Relaxed structures: Mo3ReS7Te

In Mo3ReS7Te, every Mo atom was replaced by Ti or W. Each began in the structure of Mo3ReS7Te, and the atoms and the lattice relaxed within its symmetry.

Ti3ReS7Te (P3m1), held on the lattice of Mo3ReS7Te, relaxed in rVV10:
{"group": "P3m1", "cell": {"a": 3.231, "c": 25.526}, "sites": [["Re", "1c", "2/3", "1/3", 0.3874], ["S", "1a", 0, 0, 0.4461], ["S", "1a", 0, 0, 0.8132], ["S", "1a", 0, 0, 0.9345], ["S", "1c", "2/3", "1/3", 0.0585], ["S", "1c", "2/3", "1/3", 0.1799], ["S", "1c", "2/3", "1/3", 0.5672], ["S", "1c", "2/3", "1/3", 0.6885], ["Te", "1a", 0, 0, 0.3041], ["Ti", "1a", 0, 0, 0.1185], ["Ti", "1a", 0, 0, 0.6283], ["Ti", "1c", "2/3", "1/3", 0.8738]]}
